Relaxed structures: Na2MgSnSe4

Films of Na2MgSnSe4 with (100) faces were cut to different thicknesses. Each has the bulk's composition, and bare surfaces. The in-plane lattice was held at the bulk's, and all atoms relaxed.

The (100) surface of Na2MgSnSe4 (I-4), 6.9 Å film, relaxed in PBEsol:
16
Lattice="6.8949 0 0 0 9.6464 0 0 0 19.7346" pbc="T T F"
Se 0.912 4.446 6.705
Se 5.921 0.485 6.901
Na 0.168 7.308 7.698
Sn 0.225 2.447 7.974
Na 3.033 4.294 8.627
Mg 4.346 0.66 8.884
Se 1.991 1.406 9.559
Se 5.429 3.07 9.857
Se 4.914 7.893 9.878
Se 1.456 6.229 10.176
Mg 5.996 5.484 10.851
Na 0.414 9.117 11.107
Sn 3.223 7.27 11.761
Na 3.279 2.485 12.037
Se 4.421 5.308 12.833
Se 2.535 9.269 13.029

The (100) surface of Na2MgSnSe4 (I-4), 10.3 Å film, relaxed in PBEsol:
24
Lattice="6.8949 0 0 0 9.6464 0 0 0 23.182" pbc="T T F"
Se 1.034 4.473 6.605
Se 5.999 0.599 6.844
Sn 0.417 2.465 7.9
Na 3.428 4.186 8.119
Na 0.219 6.966 8.199
Mg 4.475 0.791 8.858
Se 2.124 1.446 9.528
Se 5.64 3.141 9.791
Se 5.135 8.302 10.079
Se 1.943 5.626 10.188
Na 0 0.597 11.591
Na 3.447 3.289 11.591
Mg 0 4.609 11.591
Sn 3.447 7.154 11.591
Se 4.951 5.626 12.994
Se 1.76 8.302 13.103
Se 1.255 3.141 13.39
Se 4.771 1.446 13.654
Mg 2.42 0.791 14.324
Na 6.675 6.966 14.983
Na 3.467 4.186 15.063
Sn 6.478 2.465 15.282
Se 0.896 0.599 16.337
Se 5.861 4.473 16.577

The (100) surface of Na2MgSnSe4 (I-4), 10.3 Å film, relaxed in r2SCAN:
24
Lattice="6.8015 0 0 0 10.1809 0 0 0 23.182" pbc="T T F"
Se 0.938 4.674 6.619
Se 5.725 0.873 6.772
Sn 0.306 2.642 7.866
Na 3.305 4.31 8.16
Na 0.069 7.03 8.296
Mg 4.33 0.832 8.866
Se 2.032 1.641 9.507
Se 5.529 3.303 9.831
Se 5.011 8.815 10.047
Se 1.916 5.965 10.253
Na 0 0.644 11.591
Na 3.401 3.548 11.591
Mg 0 4.775 11.591
Sn 3.401 7.58 11.591
Se 4.886 5.965 12.929
Se 1.79 8.815 13.135
Se 1.273 3.303 13.351
Se 4.77 1.641 13.675
Mg 2.472 0.832 14.316
Na 6.733 7.03 14.886
Na 3.496 4.31 15.022
Sn 6.496 2.642 15.316
Se 1.076 0.873 16.409
Se 5.864 4.674 16.563

The (100) surface of Na2MgSnSe4 (I-4), 13.8 Å film, relaxed in PBEsol:
32
Lattice="6.8949 0 0 0 9.6464 0 0 0 26.6293" pbc="T T F"
Se 1.023 4.489 6.724
Se 6.095 0.54 6.914
Sn 0.395 2.482 7.999
Na 0.207 7.236 7.976
Na 3.337 4.23 8.452
Mg 4.482 0.733 8.866
Se 2.194 1.538 9.582
Se 5.609 3.043 9.919
Se 5.129 8.202 10.004
Se 1.78 5.955 10.118
Na 0.204 0.327 11.308
Mg 6.874 4.719 11.497
Sn 3.457 7.15 11.607
Na 3.581 2.619 12.177
Se 4.92 5.57 12.973
Se 2.115 8.69 13.115
Se 1.333 3.867 13.514
Se 5.423 0.747 13.656
Na 6.761 7.442 14.452
Sn 6.885 2.327 15.023
Mg 3.468 9.542 15.133
Na 3.243 5.15 15.321
Se 1.667 1.132 16.511
Se 5.213 3.379 16.625
Se 4.734 7.867 16.71
Se 1.253 6.361 17.047
Mg 5.861 5.556 17.763
Na 0.111 9.053 18.177
Sn 3.052 7.305 18.631
Na 3.24 2.413 18.653
Se 4.248 5.363 19.715
Se 2.424 9.313 19.906

The (100) surface of Na2MgSnSe4 (I-4), 17.2 Å film, relaxed in PBEsol:
40
Lattice="6.8949 0 0 0 9.6464 0 0 0 30.0766" pbc="T T F"
Se 6.055 0.773 6.759
Se 1.137 4.587 6.767
Sn 0.441 2.559 7.977
Na 0.442 7.191 8.179
Na 3.528 4.256 8.311
Mg 4.551 0.788 8.767
Se 2.168 1.295 9.416
Se 5.678 3.096 9.94
Se 5.195 8.269 9.934
Se 2.033 5.779 10.223
Na 0.2 0.357 11.349
Mg 0.08 4.735 11.577
Sn 3.624 7.183 11.63
Na 3.467 2.299 11.886
Se 5.246 5.884 13.094
Se 2.126 8.643 13.072
Se 1.455 3.619 13.442
Se 5.373 0.855 13.62
Sn 0 2.299 15.038
Na 3.447 4.907 15.038
Na 0 7.674 15.038
Mg 3.447 9.591 15.038
Se 1.522 0.855 16.457
Se 5.44 3.619 16.635
Se 1.649 5.884 16.982
Se 4.769 8.643 17.005
Na 3.428 2.299 18.191
Sn 3.271 7.183 18.446
Mg 6.815 4.735 18.5
Na 6.695 0.357 18.727
Se 4.862 5.779 19.854
Se 1.217 3.096 20.137
Se 1.699 8.269 20.143
Se 4.727 1.295 20.661
Mg 2.343 0.788 21.31
Na 3.366 4.256 21.766
Na 6.453 7.191 21.898
Sn 6.454 2.559 22.099
Se 0.84 0.773 23.318
Se 5.758 4.587 23.31
